Computed properties of Cu2TiWO6 (R3)

Cu2TiWO6 was derived from Li2TiWO6 (R3; itself made from LiNbO3 by substitution) by replacing Li by Cu.

VASP relaxed the cell in PBE, with PBE PAW potentials (O, Ti_sv, Cu, W_sv), a 520 eV cutoff, Gaussian smearing of 0.02 eV. That geometry also served for the hybrid HSE06 (VASP) and local-orbital LDA+U (SIESTA; U = 5 eV on Cu 3d, U = 3 eV on Ti 3d).

Computing times, on virtual CPUs of a shared server
Method | k-points | One run
PBE (VASP) | 6×6×6 | not given
LDA+U (SIESTA) | 6×6×6 | 90 s on 4 CPUs
HSE06 (VASP) | 3×3×3 | not given
One run is the wall time to compute the 10-atom cell from scratch, at fixed geometry with those k-points, plus any analysis of its bands, orbitals and charges, which differs between methods.

The HSE06 k-mesh misses a band edge, which was reached by a step of 0.11 eV along the PBE bands. Spin-orbit coupling is left out of the properties listed below, though the crystal holds W. In PBE, the valence edge lies off the points of symmetry and was only roughly located, which at times puts the hole mass 10% or more off.

data_Cu2TiWO6
_symmetry_space_group_name_H-M 'R3'
_symmetry_Int_Tables_number 146
_cell_length_a 5.163
_cell_length_b 5.163
_cell_length_c 14.058
_cell_angle_alpha 90
_cell_angle_beta 90
_cell_angle_gamma 120
loop_
_atom_site_label
_atom_site_fract_x
_atom_site_fract_y
_atom_site_fract_z
Cu1 0 0 0.7624
Cu2 0 0 0.2504
O1 0.3881 0.0043 0.2537
O2 0.2803 0.3282 0.085
Ti1 0 0 0.5158
W1 0 0 0.0116

Ti has 6 O at 1.91 to 2.13 Å; Cu has 3 O at 1.99 Å; W has 6 O at 1.89 to 2.04 Å.

Band gap (eV): PBE gives 0.51, HSE06 gives 1.40, LDA+U gives 0.88
Formation energy (eV/atom): PBE gives −1.788
Volume per atom (Å³): PBE gives 10.82
Harmonic-mean electron mass (m_e): PBE gives 1.022, LDA+U gives 0.971
Harmonic-mean hole mass (m_e): PBE gives 2.20

In PBE the gap is indirect; the valence edge is mainly Cu d; the conduction edge is mainly W d and Ti d.

The machine-learned potential PET-OMAD-S relaxes the crystal into a higher symmetry, or very nearly so.